Relaxed structures: WC

Biaxial strain was applied to WC in the (0001) plane. Positive strain is tensile. The atoms and the rest of the lattice relaxed, so that the only stress is the imposed one.

WC (P63mc), unstable to distortion according to a learned potential, relaxed in r2SCAN (VASP):
{"group": "P6_3mc", "cell": {"a": 3.158, "c": 11.764}, "sites": [["C", "2a", 0, 0, 0.4901], ["C", "2b", "1/3", "2/3", 0.7419], ["W", "2a", 0, 0, 0.3207], ["W", "2b", "1/3", "2/3", 0.5713]]}

WC (P63mc), -2% biaxial strain in the (0001) plane, relaxed in r2SCAN (VASP):
{"group": "P6_3mc", "cell": {"a": 3.096, "c": 12.008}, "sites": [["C", "2a", 0, 0, 0.4888], ["C", "2b", "1/3", "2/3", 0.7395], ["W", "2a", 0, 0, 0.3226], ["W", "2b", "1/3", "2/3", 0.573]]}

WC (P63mc), -2% biaxial strain in the (0001) plane, relaxed in PBEsol (GPAW):
{"group": "P6_3mc", "cell": {"a": 3.047, "c": 12.108}, "sites": [["C", "2a", 0, 0, 0.4881], ["C", "2b", "1/3", "2/3", 0.7381], ["W", "2a", 0, 0, 0.3236], ["W", "2b", "1/3", "2/3", 0.5742]]}

WC (P63mc), -1% biaxial strain in the (0001) plane, relaxed in r2SCAN (VASP):
{"group": "P6_3mc", "cell": {"a": 3.128, "c": 11.885}, "sites": [["C", "2a", 0, 0, 0.4894], ["C", "2b", "1/3", "2/3", 0.7407], ["W", "2a", 0, 0, 0.3217], ["W", "2b", "1/3", "2/3", 0.5722]]}

WC (P63mc), -1% biaxial strain in the (0001) plane, relaxed in PBEsol (GPAW):
{"group": "P6_3mc", "cell": {"a": 3.078, "c": 11.992}, "sites": [["C", "2a", 0, 0, 0.4887], ["C", "2b", "1/3", "2/3", 0.7391], ["W", "2a", 0, 0, 0.3228], ["W", "2b", "1/3", "2/3", 0.5733]]}

WC (P63mc), +1% biaxial strain in the (0001) plane, relaxed in r2SCAN (VASP):
{"group": "P6_3mc", "cell": {"a": 3.191, "c": 11.616}, "sites": [["C", "2a", 0, 0, 0.4908], ["C", "2b", "1/3", "2/3", 0.7436], ["W", "2a", 0, 0, 0.3193], ["W", "2b", "1/3", "2/3", 0.5703]]}

WC (P63mc), +1% biaxial strain in the (0001) plane, relaxed in PBEsol (GPAW):
{"group": "P6_3mc", "cell": {"a": 3.14, "c": 11.732}, "sites": [["C", "2a", 0, 0, 0.49], ["C", "2b", "1/3", "2/3", 0.7416], ["W", "2a", 0, 0, 0.3208], ["W", "2b", "1/3", "2/3", 0.5716]]}

WC (P63mc), +2% biaxial strain in the (0001) plane, relaxed in r2SCAN (VASP):
{"group": "P6_3mc", "cell": {"a": 3.223, "c": 11.467}, "sites": [["C", "2a", 0, 0, 0.4916], ["C", "2b", "1/3", "2/3", 0.7454], ["W", "2a", 0, 0, 0.3178], ["W", "2b", "1/3", "2/3", 0.5693]]}

WC (P63mc), +2% biaxial strain in the (0001) plane, relaxed in PBEsol (GPAW):
{"group": "P6_3mc", "cell": {"a": 3.171, "c": 11.588}, "sites": [["C", "2a", 0, 0, 0.4907], ["C", "2b", "1/3", "2/3", 0.7432], ["W", "2a", 0, 0, 0.3195], ["W", "2b", "1/3", "2/3", 0.5706]]}

WC (P63mc), +2% biaxial strain in the (0001) plane, relaxed in PBE (CP2K):
{"group": "P6_3mc", "cell": {"a": 3.207, "c": 11.541}, "sites": [["C", "2a", 0, 0, 0.491], ["C", "2b", "1/3", "2/3", 0.7446], ["W", "2a", 0, 0, 0.3184], ["W", "2b", "1/3", "2/3", 0.57]]}

WC (P63mc), +2% biaxial strain in the (0001) plane, other dimensions held, relaxed in r2SCAN (VASP):
{"group": "P6_3mc", "cell": {"a": 3.223, "c": 11.756}, "sites": [["C", "2a", 0, 0, 0.4908], ["C", "2b", "1/3", "2/3", 0.7436], ["W", "2a", 0, 0, 0.3194], ["W", "2b", "1/3", "2/3", 0.5702]]}

WC (P63mc), +2% biaxial strain in the (0001) plane, other dimensions held, relaxed in PBEsol (GPAW):
{"group": "P6_3mc", "cell": {"a": 3.171, "c": 11.867}, "sites": [["C", "2a", 0, 0, 0.49], ["C", "2b", "1/3", "2/3", 0.7417], ["W", "2a", 0, 0, 0.3208], ["W", "2b", "1/3", "2/3", 0.5715]]}
